Computed properties of MgZnSiO4 (I212121)

The starting structure is that of Zn2SiO4 (I-42d), with 1/2 of the Zn replaced by Mg in one ordered arrangement.

How was it computed?
We optimised the atoms and lattice with plane-wave PBEsol in VASP, keeping the symmetry. We then ran the hybrid HSE06@PBE (GPAW) on the result. For comparison we relaxed it with the machine-learned potential SevenNet-l3i5.

Computing times, on virtual CPUs of a shared server
Method | k-points | One run
PBEsol (VASP) | 6×6×6 | not given
HSE06@PBE (GPAW) | 3×3×3 | 4 min on 4 CPUs
SevenNet-l3i5 | n/a | under 1 s on 1 CPU
One run is the wall time to compute the 14-atom cell from scratch, at fixed geometry with those k-points, plus any analysis of its bands, orbitals and charges, which differs between methods.

Where are the atoms?
data_MgZnSiO4
_symmetry_space_group_name_H-M 'I212121'
_symmetry_Int_Tables_number 24
_cell_length_a 6.514
_cell_length_b 6.83
_cell_length_c 7.132
_cell_angle_alpha 90
_cell_angle_beta 90
_cell_angle_gamma 90
loop_
_atom_site_label
_atom_site_fract_x
_atom_site_fract_y
_atom_site_fract_z
O1 0.5099 0.003 0.4433
O2 0.2309 0.2003 0.2421
Mg1 0.25 0.338 0
Si1 0.3705 0 0.25
Zn1 0 0.25 0.4129

Mg has 4 O at 1.97 Å; Zn has 4 O at 1.97 to 1.98 Å; Si has 4 O at 1.64 to 1.65 Å.

What does the calculation predict?
Property | Method and value
Band gap (eV) | PBEsol gives 3.39, HSE06@PBE gives 5.31
Formation energy (eV/atom) | PBEsol gives −2.486, SevenNet-l3i5 gives −2.402
Volume per atom (Å³) | PBEsol gives 11.33, SevenNet-l3i5 gives 11.74
Bulk modulus (GPa) | SevenNet-l3i5 gives 118
Harmonic-mean electron mass (m_e) | PBEsol gives 0.371
Harmonic-mean hole mass (m_e) | PBEsol gives 3.04

In PBEsol the gap is indirect; the valence edge is mainly O p; the conduction edge is mainly O s and Zn s.

What is known of its stability?
At 0 K, SevenNet-l3i5 finds no imaginary vibration at the zone centre.